Crystal record: CaPd2AgZn2 (P-3m1)

This crystal was modelled from CaAu2AgZn2 (P-3m1) by replacing Au by Pd.

Method
r2SCAN: meta-GGA DFT, gave the structure
HSE06: hybrid DFT, relaxed for itself
PBEsol: plane-wave DFT, relaxed for itself
SevenNet-l3i5: machine-learned potential, relaxed for itself

Computing times, on virtual CPUs of a shared AMD EPYC server
Method | k-points | One run
r2SCAN | 10×10×6 | 37 s on 1 CPU
PBEsol | 10×10×6 | 33 s on 1 CPU
r2SCAN+rVV10 | 10×10×6 | 29 s on 1 CPU
HSE06 | 8×8×5 | 49 s on 4 CPUs
HSE03 | 8×8×5 | 39 s on 4 CPUs
SevenNet-l3i5 | n/a | under 1 s on 1 CPU
One run is the wall time to compute the 6-atom cell from scratch, at fixed geometry with those k-points, plus any analysis of its bands, orbitals and charges, which differs between methods.

HSE06 tends to make a metal's bands too wide and its moments too large, so a GGA is often nearer to measurement. The density of states is a broadened average over interpolated bands, and can be 20% or more from the value at the Fermi level itself.

Structure
The crystal is trigonal (P-3m1). Its primitive cell in extended XYZ format, in Å:
6
Lattice="-4.3694 0 0 2.1847 -3.784 0 0 0 6.6165" pbc="T T T"
Ca 0 0 0
Zn 0 -2.523 4.549
Zn -2.185 -1.261 2.068
Ag 0 0 3.308
Pd 0 -2.523 1.927
Pd -2.185 -1.261 4.689

Properties
Property | r2SCAN | HSE06 | PBEsol | SevenNet-l3i5
Formation energy (eV/atom) | −0.455 | −0.522 | −0.422 | −0.481
Volume per atom (Å³) | 18.23 | 18.58 | 17.66 | 18.33
Bulk modulus (GPa) | n/a | 67 | 75 | 70
Density of states at E_F (states/eV per atom) | 0.37 | 0.31 | 0.40 | n/a
Shear modulus (GPa) | n/a | 24 | 28 | 20
Debye temperature from elasticity (K) | n/a | 228 | 245 | 207
Highest phonon at Γ (cm⁻¹) | 203 | 190 | 208 | 202

It has no band gap in r2SCAN. It has none in HSE06 or HSE03 either.

Stability
At 0 K, r2SCAN finds no imaginary vibration at the zone centre, though SevenNet-l3i5 finds it unstable, with imaginary vibration in a supercell of 48 atoms (down to 44i cm⁻¹).